Computed properties of NbMnPb2Si2 (C2/m)

The starting structure is that of CrSi2 (I4/mmm), with Cr replaced by equal parts of Nb and Mn and half of the Si replaced by Pb in one ordered arrangement.

How was it computed?
The geometry is from PBEsol (GPAW, 550 eV cutoff) under symmetry constraints. Single-point runs followed with SCAN (VASP).

Computing times, on virtual CPUs of a shared server
Method | k-points | One run
PBEsol (GPAW) | 10×10×5 | 2.6 min on 8 CPUs
SCAN (VASP) | 10×10×5 | not given
One run is the wall time to compute the 6-atom cell from scratch, at fixed geometry with those k-points, plus any analysis of its bands, orbitals and charges, which differs between methods.

A machine-learned potential finds that this structure, once disturbed, distorts and gains at least 179 meV per atom. The density of states is a broadened average over interpolated bands, and can be 20% or more from the value at the Fermi level itself. The formation energy's elemental references include antiferromagnetic fcc Mn. The spins were started parallel, and another order may lie lower.

Where are the atoms?
The crystal is monoclinic (C2/m). Its primitive cell in JSON:
{"lattice_angstrom": [[4.4808, -1.7816, 0.0832], [4.4808, 1.7816, 0.0832], [-2.4188, 0.0, 7.0837]], "species": ["Si", "Si", "Mn", "Nb", "Pb", "Pb"], "fractional": [[0.32, 0.32, 0.612], [0.68, 0.68, 0.388], [0.0, 0.0, 0.0], [0.0, 0.0, 0.5], [0.656, 0.656, 0.8244], [0.344, 0.344, 0.1756]]}

What does the calculation predict?
Property | Method and value
Formation energy (eV/atom) | PBEsol gives 0.240
Spin moment per atom (μB) | PBEsol gives 0.54, SCAN gives 0.58
Volume per atom (Å³) | PBEsol gives 18.97
Density of states at E_F (states/eV per atom) | PBEsol gives 0.61, SCAN gives 0.49

It has no band gap in PBEsol, and the states at the Fermi level are mainly Mn d and Nb d. The machine-learned potential PET-OMat-S has no result, as it relaxes the parent to another structure.

What is known of its stability?
In PBEsol it is unstable against its elements.